Computed properties of TiNiAl (P3m1)

TiNiAl was modelled from TiCuAl (P3m1; itself made from Al by substitution) by replacing Cu by Ni.

How was it computed?
We optimised the atoms and lattice with plane-wave PBE, keeping the symmetry. For comparison we relaxed it with the machine-learned potential MACE-MPA-0.

Computing times, on virtual CPUs of a shared Intel Xeon (Granite Rapids) server
Method | k-points | One run
PBE | 14×14×5 | 20 s on 1 CPU
MACE-MPA-0 | n/a | under 1 s on 1 CPU
One run is the wall time to compute the 3-atom cell from scratch, at fixed geometry with those k-points, plus any analysis of its bands, orbitals and charges, which differs between methods.

The density of states is a broadened average over interpolated bands, and can be 20% or more from the value at the Fermi level itself. The properties listed below are for a state with no moment on Ni. The Fermi velocity is from interpolated bands, which at times puts it 10 to 20% too low.

Where are the atoms?
The crystal is trigonal (P3m1). Its primitive cell in POSCAR format:
TiNiAl
1.0
2.7891 0 0
-1.3945 2.4154 0
0 0 6.3895
Al Ti Ni
1 1 1
Direct
0.3333 0.6667 0.646
0 0 0.0156
0.6667 0.3333 0.3385

What does the calculation predict?
Property | Method and value
Formation energy (eV/atom) | PBE gives −0.208, MACE-MPA-0 gives −0.237
Volume per atom (Å³) | PBE gives 14.35, MACE-MPA-0 gives 14.06
Density of states at E_F (states/eV per atom) | PBE gives 1.07
Highest phonon at Γ (cm⁻¹) | PBE gives 303, MACE-MPA-0 gives 293
Mean Fermi velocity (10⁵ m/s) | PBE gives 2.3

It has no band gap in PBE, and the states at the Fermi level are mainly Ti d and Ni d.

What is known of its stability?
At 0 K, PBE finds almost no stiffness against one strain.